Relaxed structures: Si3Ge5

In Si3Ge5, every Ge atom was replaced by C or Sn. Each began in the structure of Si3Ge5, and the atoms and the lattice relaxed within its symmetry.

Si3C5 (P-43m), relaxed in r2SCAN (VASP):
{"group": "P-43m", "cell": {"a": 4.185}, "sites": [["C", "1a", 0, 0, 0], ["C", "4e", 0.2307, 0.2307, 0.7693], ["Si", "3c", 0, 0.5, 0.5]]}
